SrCaMnBiO6 (Cm)

This crystal was derived from Ca2MnBiO6 (C2/m) by replacing 50% of the Ca by Sr in an ordered pattern.

Method
r2SCAN: meta-GGA DFT (VASP), gave the structure
PBEsol: plane-wave DFT (VASP), relaxed for itself
MACE-MPA-0: machine-learned potential, relaxed for itself

Computing times, on virtual CPUs of a shared Intel Xeon server
Method | k-points | One run
r2SCAN (VASP) | 7×7×7 | not given
r2SCAN (GPAW) | 7×7×7 | 15 min on 8 CPUs
PBEsol (VASP) | 7×7×7 | not given
TASK (VASP) | 7×7×7 | not given
HSE06 (VASP) | 4×4×4 | not given
MACE-MPA-0 | n/a | under 1 s on 1 CPU
PBEsol+DMFT (w2dynamics) | 8×8×8 | not given
One run is the wall time to compute the 10-atom cell from scratch, at fixed geometry with those k-points, plus any analysis of its bands, orbitals and charges, which differs between methods. DMFT's k-points and times are for primitive cells, which can have fewer atoms, and one run covers its bands and all the iterations of its loop.

r2SCAN tends to overstate a metal's moments. The formation energy's elemental references include antiferromagnetic fcc Mn. The density of states is a broadened average over interpolated bands, and can be 20% or more from the value at the Fermi level itself. The spins were started parallel, and another order may lie lower.

Structure
The crystal is monoclinic (Cm). Its primitive cell in POSCAR format:
SrCaMnBiO6
1.0
-2.8238 -2.7139 4.014
2.8238 -2.7139 4.014
0 5.7028 -0.0641
O Sr Ca Mn Bi
6 1 1 1 1
Direct
0.2672 0.2672 0.1881
0.7323 0.7323 0.834
0.7813 0.3224 0.3107
0.2037 0.6952 0.6726
0.6952 0.2037 0.6726
0.3224 0.7813 0.3107
0.2462 0.2462 0.7371
0.7535 0.7535 0.2748
0.4993 0.4993 0.4989
0.999 0.999 0.0005

Properties
Formation energy (eV/atom): r2SCAN gives −2.259, PBEsol gives −2.097
Spin moment per atom (μB): r2SCAN gives 0.33, PBEsol gives 0.29
Volume per atom (Å³): r2SCAN gives 12.83, PBEsol gives 12.70, MACE-MPA-0 gives 13.34
Density of states within 0.4 eV of E_F (states/eV per atom): r2SCAN gives 0.16, PBEsol gives 0.22

It has no band gap in r2SCAN, and the states at the Fermi level are mainly O p and Mn d. Dynamical mean-field theory (PBEsol+DMFT in w2dynamics; U = 6.8 eV and J = 0.76 eV on Mn d; a static U of 8 eV on O p) describes the paramagnet at 600 K. Such results depend on U and J, and some true Mott insulators stay metals. The paramagnet is a bad metal, in which d electrons of Mn scatter too strongly to form quasiparticles, so it has no mass enhancement. It has unscreened d moments of up to 3.2 μB.

Stability
At 0 K, MACE-MPA-0 finds it unstable, with imaginary vibration at the zone centre (down to 48i cm⁻¹). Its r2SCAN energy of mixing from Ca2MnBiO6 and Sr2MnBiO6 in the C2/m structure is +7 meV/atom.